Relaxed structures from a DFT study of Na on C's site in SiC (F-43m)

They can include metastable forms and reference structures, such as a clean host or a free molecule. Learned potentials proposed many of the starting structures, and made any amorphous part.

A periodic cell (C71NaSi72, charge +1), relaxed in r2SCAN:
144
Lattice="-8.7134 -6.535 6.535 -8.7134 -6.535 -6.535 8.7134 -6.535 6.535" pbc="T T T"
C -9.839 -7.642 -5.422
Si -6.09 -7.043 -3.859
C -5.403 -5.447 -3.256
C -7.659 -7.677 -3.217
Si -10.871 -8.708 -2.187
Si -6.52 -8.776 -2.118
Si -4.301 -6.563 -2.139
C -11.938 -9.797 -1.097
C -7.632 -9.831 -1.066
C -3.282 -9.797 -1.098
C -9.797 -7.621 -1.085
C -5.439 -7.633 -1.062
C -3.243 -5.442 -1.076
Si -0.14 -13.035 0.035
Si -10.863 -10.889 -0.004
Si -6.532 -10.906 0.012
Si -2.214 -10.88 -0.015
Si -8.712 -8.714 0.007
Si -4.355 -8.719 0.015
Si -0.005 -8.701 0.002
Si -6.532 -6.538 0.009
Si -2.165 -6.535 0.01
Si -4.358 -4.362 -0.004
Si -2.192 -2.189 -0.005
Na -15.397 -11.969 1.097
C -11.955 -11.983 1.088
C -7.625 -11.983 1.088
C -3.274 -11.982 1.089
C -9.794 -9.8 1.096
C -5.447 -9.805 1.096
C -1.127 -9.787 1.063
C -7.62 -7.626 1.093
C -3.271 -7.619 1.093
C 1.097 -7.63 1.082
C -5.444 -5.447 1.088
C -1.073 -5.447 1.088
C -3.271 -3.275 1.083
C 1.097 -3.264 1.095
Si -0.144 -10.928 2.144
Si -10.862 -13.076 2.181
Si -6.532 -13.059 2.165
Si -2.214 -13.085 2.192
Si -13.014 -10.888 2.181
Si -8.706 -10.883 2.188
Si -4.36 -10.89 2.181
Si -10.874 -8.709 2.182
Si -6.532 -8.71 2.187
Si -2.193 -8.705 2.181
Si 2.177 -8.725 2.162
Si -8.704 -6.534 2.182
Si -4.359 -6.532 2.18
Si 0.008 -6.539 2.176
Si -2.166 -4.36 2.166
Si 2.181 -4.371 2.179
Si -0.006 -2.193 2.174
C -7.632 -14.135 3.243
C 1.083 -9.872 3.199
C -11.939 -14.168 3.273
C -3.283 -14.168 3.275
C -9.794 -11.975 3.269
C -5.447 -11.976 3.264
C -1.128 -12.008 3.284
C -11.964 -9.798 3.272
C -7.62 -9.784 3.287
C -3.271 -9.801 3.27
C -9.794 -7.616 3.276
C -5.449 -7.616 3.28
C -1.08 -7.635 3.256
C 3.264 -7.639 3.256
C -3.244 -5.453 3.251
C 1.09 -5.452 3.267
C -1.084 -3.273 3.261
C 3.274 -3.295 3.269
Si -6.52 -15.189 4.296
Si 2.176 -10.909 4.346
Si -0.001 -8.741 4.33
Si 4.354 -8.72 4.35
Si 2.181 -6.543 4.349
Si -4.302 -4.332 4.315
Si -10.871 -15.257 4.364
Si -8.713 -13.063 4.357
Si -4.354 -13.053 4.354
Si -0.006 -13.069 4.371
Si -10.874 -10.887 4.361
Si -6.531 -10.887 4.362
Si -2.193 -10.89 4.367
Si -8.714 -8.69 4.381
Si -4.36 -8.71 4.361
Si -6.537 -6.521 4.366
Si -2.162 -6.542 4.35
Si 0 -4.367 4.354
Si 4.359 -4.377 4.358
C -9.841 -18.492 5.429
C -7.659 -16.289 5.394
C -5.438 -14.133 5.442
C -7.622 -11.977 5.444
C 1.098 -11.989 5.439
C -1.081 -9.813 5.436
C 3.264 -9.814 5.431
C -3.251 -7.631 5.44
C 1.093 -7.645 5.424
C 5.442 -7.629 5.442
C -1.081 -5.455 5.442
C 3.266 -5.454 5.447
C -5.404 -5.449 5.433
C -9.797 -14.157 5.45
C -3.268 -11.978 5.451
C -9.793 -9.795 5.456
C -5.449 -9.791 5.455
C -7.631 -7.558 5.512
Si -6.087 -16.92 6.032
Si -4.301 -15.21 6.51
Si -6.532 -13.059 6.532
Si -2.164 -13.058 6.536
Si -8.705 -10.891 6.535
Si -4.36 -10.895 6.537
Si 0.009 -10.896 6.53
Si -6.537 -8.705 6.548
Si -2.162 -8.721 6.529
Si 2.18 -8.72 6.524
Si -4.303 -6.541 6.53
Si 0.007 -6.547 6.524
Si 4.353 -6.539 6.531
C -5.402 -16.326 7.63
C -3.244 -14.142 7.629
C -5.446 -11.982 7.624
C -1.07 -11.982 7.623
C -3.244 -9.822 7.618
C 1.093 -9.804 7.618
C -5.403 -7.639 7.616
C -1.081 -7.63 7.615
C 3.265 -7.624 7.615
Si -4.36 -13.07 8.71
Si -2.164 -10.907 8.711
Si 2.18 -10.891 8.703
Si -4.301 -8.755 8.736
Si 0.001 -8.716 8.705
Si 4.358 -8.711 8.696
C -3.268 -11.986 9.796
C 1.097 -11.976 9.808
C -1.084 -9.809 9.797
C 3.274 -9.797 9.772
Si -2.192 -13.074 10.88
Si -0.006 -10.896 10.877

A periodic cell (C71NaSi72, charge +3), relaxed in r2SCAN:
144
Lattice="-8.7134 -6.535 6.535 -8.7134 -6.535 -6.535 8.7134 -6.535 6.535" pbc="T T T"
C -9.797 -7.615 -5.424
Si -6.258 -6.928 -4.072
C -5.443 -9.808 -3.256
C -5.444 -5.468 -3.262
C -7.647 -7.674 -3.216
Si -8.718 -10.894 -2.172
Si -10.881 -8.705 -2.183
Si -6.524 -8.771 -2.11
Si -4.313 -6.554 -2.131
C -9.805 -11.977 -1.083
C -5.445 -11.982 -1.084
C -11.969 -9.794 -1.092
C -7.634 -9.822 -1.063
C -3.27 -9.8 -1.087
C -9.802 -7.623 -1.082
C -5.445 -7.627 -1.075
C -3.259 -5.433 -1.079
Si -13.037 -13.066 0.004
Si -8.716 -13.058 0.012
Si -10.877 -10.883 0.003
Si -6.533 -10.901 0.015
Si -2.203 -10.895 -0.007
Si -8.715 -8.714 0.015
Si -4.357 -8.72 0.011
Si -0.001 -8.675 0.002
Si -6.535 -6.537 0.02
Si -2.173 -6.525 0.006
Si -4.357 -4.35 0.007
Si -2.176 -2.174 -0.001
Si -0.017 -0.014 -0.01
C -9.804 -14.154 1.094
C -5.445 -14.155 1.089
C -11.97 -11.981 1.09
C -7.626 -11.975 1.096
C -3.267 -11.977 1.094
C -9.804 -9.798 1.099
C -5.444 -9.804 1.095
C -1.141 -9.754 1.07
C -7.623 -7.625 1.096
C -3.285 -7.601 1.084
C 1.084 -7.609 1.089
C -5.451 -5.435 1.092
C -1.084 -5.439 1.087
C -3.264 -3.262 1.088
C 1.092 -3.265 1.096
Na 1.672 -11.406 1.659
Si -8.718 -15.243 2.177
Si -10.877 -13.068 2.188
Si -6.533 -13.056 2.17
Si -2.203 -13.078 2.176
Si -13.024 -10.897 2.173
Si -8.71 -10.885 2.186
Si -4.362 -10.89 2.182
Si -10.883 -8.709 2.188
Si -6.535 -8.716 2.181
Si -2.236 -8.651 2.198
Si 2.167 -8.665 2.171
Si -8.71 -6.538 2.183
Si -4.37 -6.523 2.177
Si -0.004 -6.516 2.185
Si -2.169 -4.351 2.167
Si 2.174 -4.36 2.186
Si -0.011 -2.2 2.176
Si -0.389 -10.619 2.453
C -7.634 -14.134 3.25
C -3.251 -5.448 3.249
C -9.803 -16.336 3.268
C -5.443 -16.327 3.262
C -11.97 -14.162 3.276
C -3.269 -14.158 3.272
C -9.803 -11.972 3.274
C -5.444 -11.977 3.268
C -1.141 -12.001 3.318
C -11.986 -9.801 3.271
C -7.621 -9.797 3.274
C -3.276 -9.793 3.278
C 1.064 -9.8 3.27
C -9.797 -7.619 3.279
C -5.446 -7.621 3.266
C -1.095 -7.612 3.274
C 3.263 -7.627 3.27
C 1.087 -5.442 3.275
C -1.09 -3.269 3.27
Si -6.524 -15.181 4.299
Si -6.541 -6.542 4.335
Si -4.295 -4.335 4.3
Si -10.882 -15.255 4.366
Si -8.714 -13.056 4.358
Si -4.357 -13.06 4.351
Si -0.001 -13.069 4.397
Si -10.883 -10.883 4.362
Si -6.535 -10.89 4.355
Si -2.236 -10.873 4.422
Si 2.167 -10.899 4.404
Si -8.71 -8.71 4.361
Si -4.37 -8.704 4.366
Si -0.021 -8.669 4.402
Si 4.356 -8.71 4.36
Si -2.179 -6.522 4.367
Si 2.177 -6.527 4.363
Si 4.361 -4.367 4.368
C -7.647 -16.288 5.398
C -9.802 -14.153 5.448
C -5.445 -14.146 5.444
C -7.623 -11.975 5.446
C -5.446 -9.805 5.449
C 3.263 -9.801 5.443
C -3.269 -7.621 5.449
C 5.449 -7.622 5.449
C -5.401 -5.463 5.399
C -9.795 -18.495 5.457
C -3.285 -11.987 5.47
C 1.085 -11.982 5.461
C -9.797 -9.792 5.451
C -1.095 -9.796 5.46
C -7.604 -7.613 5.458
C 1.092 -7.612 5.458
Si -6.252 -17.138 6.14
Si -4.312 -15.2 6.517
Si -6.536 -13.052 6.533
Si -2.172 -13.065 6.547
Si -8.709 -10.888 6.533
Si -4.369 -10.893 6.548
Si -6.54 -8.736 6.529
Si -2.179 -8.704 6.548
Si 2.177 -8.708 6.544
Si 4.356 -6.535 6.536
Si -0.004 -10.887 6.554
C -5.443 -16.331 7.602
C -3.26 -14.149 7.639
C -5.45 -11.979 7.635
C -1.083 -11.983 7.632
C -3.25 -9.822 7.623
C 1.087 -9.795 7.628
C -5.4 -7.672 7.607
Si -4.357 -13.062 8.723
Si -2.169 -10.904 8.721
Si 2.173 -10.885 8.711
Si -4.296 -8.77 8.736
Si 4.362 -8.704 8.704
C -3.264 -11.982 9.811
C 1.092 -11.976 9.805
Si -2.176 -13.072 10.898
Si -0.01 -10.895 10.87

A periodic cell (C71NaSi72, atomic moments summing to 0.4 μB), relaxed in r2SCAN:
144
Lattice="-8.7134 -6.535 6.535 -8.7134 -6.535 -6.535 8.7134 -6.535 6.535" pbc="T T T"
C -9.841 -7.64 -5.427
Si -6.053 -7.071 -3.823
C -7.676 -7.67 -3.221
C -5.4 -5.423 -3.247
Si -10.87 -8.707 -2.187
Si -4.326 -6.581 -2.155
Si -8.719 -6.539 -2.171
Si -6.5 -8.749 -2.142
C -11.938 -9.797 -1.098
C -7.623 -9.825 -1.072
C -3.283 -9.797 -1.098
C -9.798 -7.621 -1.084
C -3.248 -5.447 -1.078
C -5.439 -7.634 -1.034
Si -0.138 -13.032 0.032
Si -10.866 -10.89 -0.003
Si -6.533 -10.903 0.007
Si -2.215 -10.878 -0.016
Si -8.708 -8.716 0.002
Si -4.357 -8.716 0.021
Si -0.008 -8.701 0
Si -6.531 -6.545 0.014
Si -2.168 -6.532 0.008
Si -4.357 -4.365 -0.005
Si -2.191 -2.19 -0.005
Na -15.387 -11.995 1.122
C -11.959 -11.983 1.09
C -7.625 -11.982 1.088
C -3.275 -11.982 1.088
C -9.794 -9.801 1.095
C -5.448 -9.809 1.098
C -1.128 -9.785 1.064
C -7.625 -7.628 1.096
C -3.267 -7.618 1.095
C 1.095 -7.629 1.082
C -5.447 -5.445 1.09
C -1.073 -5.446 1.088
C -3.268 -3.275 1.083
C 1.097 -3.262 1.096
Si -0.144 -10.923 2.144
Si -13.037 -15.272 2.221
Si -10.863 -13.078 2.185
Si -6.533 -13.058 2.166
Si -2.212 -13.083 2.19
Si -13.02 -10.886 2.188
Si -8.707 -10.883 2.186
Si -4.362 -10.892 2.18
Si -10.876 -8.709 2.181
Si -6.533 -8.71 2.184
Si -2.192 -8.702 2.182
Si 2.176 -8.724 2.162
Si -8.707 -6.536 2.18
Si -4.358 -6.53 2.178
Si 0.006 -6.537 2.177
Si -2.165 -4.359 2.167
Si 2.183 -4.373 2.183
Si -0.005 -2.185 2.18
C -7.629 -14.135 3.244
C 1.081 -9.868 3.202
C -11.92 -14.168 3.275
C -3.281 -14.167 3.274
C -9.794 -11.972 3.27
C -5.447 -11.976 3.265
C -1.129 -12.003 3.283
C -11.963 -9.795 3.273
C -7.62 -9.786 3.286
C -3.272 -9.8 3.269
C -9.795 -7.617 3.276
C -5.45 -7.617 3.276
C -1.081 -7.634 3.259
C 3.263 -7.637 3.258
C 1.088 -5.454 3.267
C -3.246 -5.449 3.251
C -1.085 -3.273 3.262
C 3.274 -3.321 3.273
Si -6.517 -15.196 4.301
Si 2.181 -10.908 4.346
Si -0.002 -8.739 4.333
Si -4.309 -4.33 4.317
Si -10.869 -15.254 4.361
Si -8.713 -13.063 4.356
Si -4.355 -13.054 4.354
Si -10.879 -10.892 4.364
Si -6.532 -10.886 4.362
Si -2.193 -10.888 4.367
Si -8.715 -8.691 4.38
Si -4.361 -8.71 4.36
Si 4.352 -8.72 4.352
Si -6.537 -6.52 4.362
Si -2.164 -6.539 4.35
Si 2.18 -6.541 4.35
Si 0.005 -4.362 4.357
Si 4.356 -4.381 4.356
C -9.843 -18.493 5.427
C -7.668 -16.286 5.392
C -5.441 -14.129 5.44
C -7.623 -11.976 5.446
C 1.097 -11.99 5.441
C -1.083 -9.813 5.437
C 3.264 -9.81 5.437
C -3.251 -7.632 5.438
C 1.093 -7.645 5.427
C 5.441 -7.628 5.443
C -5.403 -5.455 5.424
C -1.081 -5.454 5.442
C 3.266 -5.457 5.45
C -9.797 -14.155 5.452
C -3.268 -11.977 5.451
C -9.794 -9.795 5.454
C -5.449 -9.793 5.453
C -7.63 -7.559 5.507
Si -6.095 -16.925 6.031
Si -4.308 -15.212 6.508
Si -6.532 -13.059 6.531
Si -2.163 -13.06 6.536
Si -8.705 -10.888 6.538
Si -4.358 -10.889 6.542
Si 0.008 -10.896 6.53
Si -2.168 -8.723 6.535
Si 2.181 -8.72 6.528
Si -4.309 -6.546 6.53
Si 0.005 -6.545 6.526
Si 4.352 -6.537 6.532
Si -6.532 -8.701 6.551
C -5.403 -16.319 7.631
C -3.246 -14.144 7.626
C -5.447 -11.984 7.621
C -1.071 -11.982 7.623
C -3.249 -9.819 7.626
C 1.09 -9.802 7.617
C -5.401 -7.642 7.6
C -1.081 -7.629 7.614
C 3.266 -7.623 7.616
Si -4.359 -13.071 8.708
Si -2.167 -10.904 8.71
Si 2.18 -10.887 8.699
Si 0 -8.714 8.706
Si 4.358 -8.711 8.694
C -3.266 -11.99 9.795
C 1.095 -11.975 9.805
C -1.084 -9.81 9.796
C 3.272 -9.796 9.767
Si -2.193 -13.075 10.879
Si -0.009 -10.894 10.876

A periodic cell (C71NaSi72, charge +2, atomic moments summing to 0.4 μB), relaxed in r2SCAN:
144
Lattice="-8.7134 -6.535 6.535 -8.7134 -6.535 -6.535 8.7134 -6.535 6.535" pbc="T T T"
C -9.837 -7.648 -5.416
Si -6.199 -6.966 -3.929
C -5.42 -5.467 -3.257
C -7.653 -7.689 -3.204
Si -10.874 -8.706 -2.185
Si -6.525 -8.793 -2.098
Si -4.289 -6.556 -2.122
C -11.939 -9.796 -1.097
C -7.636 -9.832 -1.06
C -3.275 -9.801 -1.092
C -9.799 -7.623 -1.082
C -5.44 -7.633 -1.078
C -3.245 -5.439 -1.075
Si -13.016 -13.063 -0.005
Si -0.141 -13.075 0.015
Si -10.863 -10.886 -0.006
Si -6.53 -10.907 0.016
Si -2.206 -10.885 -0.006
Si -8.715 -8.713 0.014
Si -4.349 -8.723 0.016
Si 0 -8.701 0.001
Si -6.535 -6.541 0.014
Si -2.163 -6.538 0.011
Si -4.36 -4.361 0.002
Si -2.194 -2.195 -0.005
Na -15.426 -11.897 1.021
C -14.135 -14.169 1.106
C -11.956 -11.981 1.088
C -7.625 -11.981 1.088
C -3.27 -11.983 1.092
C -9.796 -9.802 1.098
C -5.445 -9.803 1.095
C -1.117 -9.792 1.07
C -7.621 -7.628 1.095
C -3.269 -7.621 1.091
C 1.097 -7.629 1.084
C -5.446 -5.449 1.088
C -1.074 -5.448 1.086
C -3.271 -3.276 1.084
C 1.093 -3.27 1.095
Si -10.867 -13.073 2.18
Si -6.531 -13.056 2.165
Si -2.213 -13.085 2.194
Si -13.014 -10.888 2.171
Si -8.706 -10.885 2.186
Si -4.357 -10.89 2.182
Si -0.143 -10.906 2.185
Si -10.876 -8.709 2.183
Si -6.531 -8.711 2.187
Si -2.19 -8.704 2.184
Si 2.181 -8.716 2.162
Si -8.705 -6.535 2.183
Si -4.358 -6.534 2.178
Si 0.008 -6.538 2.177
Si -2.166 -4.362 2.163
Si 2.179 -4.369 2.18
Si -0.011 -2.209 2.174
C -7.632 -14.13 3.238
C 1.095 -9.864 3.213
C -3.24 -5.456 3.246
C -11.957 -14.167 3.275
C -3.281 -14.167 3.276
C -9.796 -11.977 3.27
C -5.444 -11.974 3.265
C -1.123 -12.011 3.293
C -11.972 -9.802 3.272
C -7.619 -9.789 3.284
C -3.268 -9.801 3.272
C -9.794 -7.617 3.278
C -5.447 -7.618 3.278
C -1.08 -7.634 3.26
C 3.266 -7.635 3.261
C 1.092 -5.449 3.268
C -1.087 -3.275 3.265
C 3.273 -3.276 3.275
Si -6.521 -15.182 4.289
Si 0 -8.731 4.341
Si -4.294 -4.334 4.304
Si -10.873 -15.26 4.368
Si -8.71 -13.063 4.357
Si -4.353 -13.053 4.354
Si -0.01 -13.066 4.388
Si -10.874 -10.887 4.358
Si -6.532 -10.888 4.361
Si -2.194 -10.888 4.373
Si 2.171 -10.908 4.364
Si -8.713 -8.698 4.373
Si -4.36 -8.711 4.36
Si 4.354 -8.717 4.353
Si -6.532 -6.519 4.358
Si -2.165 -6.54 4.351
Si 2.182 -6.541 4.352
Si -0.002 -4.37 4.356
Si 4.364 -4.372 4.366
C -9.831 -18.496 5.435
C -7.658 -16.284 5.391
C -9.797 -14.158 5.448
C -5.438 -14.13 5.441
C -7.62 -11.979 5.445
C 1.095 -11.989 5.449
C -1.081 -9.81 5.439
C 3.266 -9.813 5.435
C -3.259 -7.63 5.446
C 1.094 -7.639 5.429
C 5.444 -7.629 5.445
C -1.082 -5.455 5.442
C 3.267 -5.451 5.447
C -5.4 -5.448 5.423
C -3.268 -11.977 5.455
C -9.794 -9.796 5.453
C -5.447 -9.793 5.457
C -7.62 -7.569 5.505
Si -6.064 -16.892 6.001
Si -4.292 -15.197 6.513
Si -6.532 -13.06 6.534
Si -2.164 -13.056 6.541
Si -8.707 -10.897 6.531
Si -4.36 -10.896 6.538
Si 0.006 -10.889 6.539
Si -6.544 -8.72 6.548
Si -2.162 -8.716 6.53
Si 2.18 -8.716 6.528
Si 0.006 -6.543 6.528
Si 4.355 -6.537 6.533
C -5.399 -16.315 7.627
C -3.24 -14.137 7.634
C -5.445 -11.98 7.629
C -1.073 -11.978 7.627
C -3.247 -9.818 7.617
C 1.091 -9.799 7.619
C -1.084 -7.627 7.619
C 3.267 -7.622 7.616
Si -4.357 -13.07 8.713
Si -2.164 -10.904 8.716
Si 2.18 -10.887 8.699
Si -4.29 -8.768 8.733
Si 0.002 -8.713 8.706
Si 4.359 -8.709 8.696
C -3.269 -11.983 9.8
C 1.098 -11.974 9.806
C -1.085 -9.806 9.8
C 3.274 -9.797 9.771
Si -2.191 -13.076 10.883
Si -0.001 -10.893 10.879

A periodic cell (C71NaSi72, charge +4, atomic moments summing to 0.4 μB), relaxed in r2SCAN:
144
Lattice="-8.7134 -6.535 6.535 -8.7134 -6.535 -6.535 8.7134 -6.535 6.535" pbc="T T T"
C -9.808 -7.625 -5.423
Si -6.192 -6.946 -4.008
C -9.8 -9.801 -3.266
C -5.442 -9.807 -3.256
C -5.446 -5.454 -3.263
C -7.643 -7.655 -3.231
Si -8.717 -10.895 -2.172
Si -4.352 -10.902 -2.163
Si -10.878 -8.702 -2.184
Si -6.521 -8.775 -2.105
Si -4.303 -6.554 -2.12
C -9.803 -11.976 -1.083
C -5.445 -11.982 -1.083
C -11.968 -9.793 -1.091
C -7.636 -9.82 -1.064
C -3.266 -9.802 -1.083
C -9.8 -7.62 -1.084
C -5.443 -7.626 -1.074
C -3.257 -5.432 -1.075
Si -13.033 -13.061 0.01
Si -8.716 -13.057 0.014
Si -10.876 -10.884 0.004
Si -6.531 -10.901 0.016
Si -2.207 -10.896 0.003
Si -8.715 -8.713 0.015
Si -4.356 -8.722 0.013
Si 0.004 -8.671 0.008
Si -6.535 -6.537 0.022
Si -2.169 -6.526 0.008
Si -4.362 -4.353 0.007
Si -2.198 -2.196 -0.011
C -9.803 -14.154 1.095
C -5.444 -14.156 1.09
C -11.97 -11.98 1.093
C -7.625 -11.976 1.095
C -3.27 -11.978 1.094
C -9.803 -9.799 1.097
C -5.444 -9.803 1.096
C -1.122 -9.768 1.075
C -7.623 -7.626 1.096
C -3.283 -7.603 1.083
C 1.086 -7.609 1.092
C -5.45 -5.437 1.094
C -1.084 -5.44 1.089
C -3.269 -3.267 1.092
C 1.092 -3.268 1.096
Na 1.506 -11.571 1.51
Si -8.718 -15.244 2.177
Si -4.351 -15.236 2.17
Si -10.875 -13.068 2.188
Si -6.532 -13.056 2.171
Si -2.207 -13.068 2.176
Si -13.03 -10.9 2.172
Si -8.712 -10.89 2.182
Si -4.365 -10.889 2.184
Si -10.886 -8.715 2.185
Si -6.534 -8.715 2.18
Si 2.166 -8.67 2.171
Si -2.241 -8.645 2.203
Si -8.711 -6.539 2.179
Si -4.369 -6.524 2.178
Si -0.001 -6.515 2.186
Si -2.167 -4.351 2.17
Si 2.176 -4.364 2.186
Si -0.002 -2.205 2.176
Si -0.408 -10.549 2.522
C -9.801 -16.338 3.271
C -5.442 -16.328 3.264
C -11.969 -14.163 3.279
C -3.265 -14.155 3.27
C -7.636 -14.136 3.252
C -9.803 -11.975 3.273
C -5.444 -11.977 3.27
C -1.122 -11.995 3.304
C -11.988 -9.804 3.269
C -7.618 -9.804 3.269
C -3.276 -9.792 3.28
C 1.08 -9.801 3.27
C -9.8 -7.623 3.274
C -5.447 -7.619 3.27
C -1.093 -7.612 3.276
C 3.261 -7.629 3.268
C -3.251 -5.45 3.252
C 1.088 -5.442 3.276
Si -6.521 -15.177 4.296
Si -4.356 -13.06 4.35
Si -8.719 -8.733 4.338
Si -6.54 -6.534 4.33
Si -4.29 -4.332 4.298
Si -10.878 -15.256 4.37
Si -8.714 -13.057 4.359
Si 0.004 -13.063 4.401
Si -10.886 -10.887 4.357
Si -6.534 -10.892 4.357
Si -2.241 -10.869 4.428
Si 2.167 -10.901 4.402
Si -4.371 -8.701 4.37
Si -0.019 -8.657 4.414
Si 4.35 -8.715 4.356
Si -2.179 -6.522 4.371
Si 2.179 -6.526 4.362
C -9.807 -18.494 5.444
C -7.644 -16.303 5.416
C -5.443 -14.147 5.445
C -7.623 -11.975 5.446
C -9.8 -9.798 5.449
C 3.262 -9.804 5.443
C -7.602 -7.626 5.446
C 5.444 -7.625 5.446
C -5.414 -5.459 5.416
C -9.8 -14.155 5.452
C -3.284 -11.989 5.47
C 1.087 -11.981 5.463
C -5.447 -9.801 5.453
C -1.093 -9.795 5.461
C -3.271 -7.619 5.453
C 1.097 -7.61 5.462
Si -6.197 -17.083 6.13
Si -8.852 -6.672 6.399
Si -4.304 -15.193 6.517
Si -6.536 -13.052 6.535
Si -2.169 -13.065 6.546
Si -8.71 -10.892 6.533
Si -4.369 -10.892 6.548
Si -6.54 -8.741 6.538
Si -2.179 -8.7 6.549
Si 2.18 -8.71 6.545
Si 4.352 -6.536 6.536
Si -0.002 -10.887 6.555
C -5.447 -16.336 7.618
C -3.258 -14.148 7.64
C -5.449 -11.979 7.633
C -1.084 -11.983 7.632
C -3.25 -9.82 7.621
C 1.087 -9.795 7.629
C -5.413 -7.655 7.612
Si -4.362 -13.064 8.72
Si -2.168 -10.902 8.721
Si 2.174 -10.884 8.709
Si -4.29 -8.775 8.74
C -3.27 -11.979 9.806
C 1.092 -11.977 9.803
Si -2.199 -13.082 10.875
Si -0.001 -10.896 10.865

A periodic cell (C35NaSi36, charge +3), relaxed in r2SCAN:
72
Lattice="0 -4.3567 8.7134 8.7134 0 4.3567 -4.3567 8.7134 0" pbc="T T T"
Na 1.279 1.037 1.066
C -1.119 3.291 1.064
Si -2.225 4.386 2.19
Si 0.03 6.493 2.184
Si -0.302 2.477 2.461
Si 2.544 -0.382 2.567
C 1.057 -1.117 3.301
C -1.107 1.079 3.287
C 3.289 1.111 3.285
C 1.108 3.279 3.277
C -1.096 5.435 3.274
C 3.26 5.431 3.259
C 1.094 7.615 3.265
Si 2.152 6.492 4.345
Si -0.004 0.008 4.38
Si 4.397 -0.005 4.387
Si 2.179 2.188 4.371
Si 6.509 2.183 4.353
Si 4.346 4.346 4.351
Si -0.017 4.369 4.389
Si -2.178 6.498 4.401
C 1.077 1.111 5.434
C 3.264 3.269 5.444
C 1.096 5.435 5.447
C 5.426 5.452 5.44
C 3.271 -1.087 5.45
C 5.453 1.099 5.457
C -1.101 3.27 5.461
C -3.281 5.434 5.461
C 3.241 7.604 5.471
Si -0.008 -2.174 6.513
Si 6.525 0.013 6.536
Si 2.184 0.054 6.495
Si -0.01 2.187 6.547
Si 4.353 2.193 6.533
Si 2.183 4.347 6.543
Si -2.193 4.358 6.53
Si 4.348 6.516 6.54
Si 0.045 6.55 6.51
C 1.058 -1.057 7.591
C 5.459 -1.083 7.62
C -1.098 1.092 7.626
C 3.267 1.101 7.618
C -3.26 3.252 7.616
C 1.081 3.268 7.623
C 5.432 3.272 7.628
C -1.081 5.43 7.611
C 3.262 5.445 7.624
Si 2.522 -1.803 8.34
Si 6.543 -2.173 8.706
Si -0.008 0.024 8.709
Si 4.391 0.037 8.692
Si -2.19 2.157 8.718
Si 2.171 2.183 8.702
Si 6.499 2.205 8.75
Si 0.015 4.357 8.709
Si 4.341 4.358 8.711
C 5.437 -3.261 9.785
C 3.286 -1.074 9.811
C 7.618 -1.084 9.802
C 1.095 1.076 9.793
C 5.445 1.089 9.814
C -1.075 3.245 9.783
C 3.258 3.262 9.794
Si 2.143 4.346 10.848
Si 4.379 -2.178 10.883
Si 2.175 0.009 10.881
Si 6.537 -0.005 10.901
Si 4.332 2.147 10.86
C 7.591 -3.244 11.955
C 5.44 -1.09 11.978
Si 4.026 4.054 12.763
